Relaxed structures: W2Re

The outermost plane of W on both faces of a (001) film of W2Re was replaced by V, Nb or Mo. The film has 6 atoms in its cell. They relaxed, at the in-plane lattice that an earlier step gave it.

A (001) film of W2Re, about 13 Å thick ({110} on the underlying cubic axes), relaxed in LDA (GPAW):
6
Lattice="2.6986 -0.0001 0 -0.9092 2.5408 0 0 0 23.9702" pbc="T T F"
W 0 0 6.579
Re 0.895 1.27 8.678
W 0 0 10.875
W 0.895 1.27 13.095
Re 0 0 15.292
W 0.895 1.27 17.391

A (001) film of W2Re, about 13 Å thick ({110} on the underlying cubic axes), with V for the outermost W, relaxed in LDA (GPAW):
6
Lattice="2.6986 -0.0001 0 -0.9092 2.5408 0 0 0 23.8562" pbc="T T F"
V 0 0 6.719
Re 0.895 1.27 8.608
W 0 0 10.811
W 0.895 1.27 13.045
Re 0 0 15.248
V 0.895 1.27 17.138

A (001) film of W2Re, about 13 Å thick ({110} on the underlying cubic axes), with Nb for the outermost W, relaxed in LDA (GPAW):
6
Lattice="2.6986 -0.0001 0 -0.9092 2.5408 0 0 0 23.8562" pbc="T T F"
Nb 0 0 6.471
Re 0.895 1.27 8.635
W 0 0 10.814
W 0.895 1.27 13.042
Re 0 0 15.221
Nb 0.895 1.27 17.385

A (001) film of W2Re, about 13 Å thick ({110} on the underlying cubic axes), with Mo for the outermost W, relaxed in LDA (GPAW):
6
Lattice="2.6986 -0.0001 0 -0.9092 2.5408 0 0 0 23.8562" pbc="T T F"
Mo 0 0 6.543
Re 0.895 1.27 8.623
W 0 0 10.817
W 0.895 1.27 13.04
Re 0 0 15.233
Mo 0.895 1.27 17.314
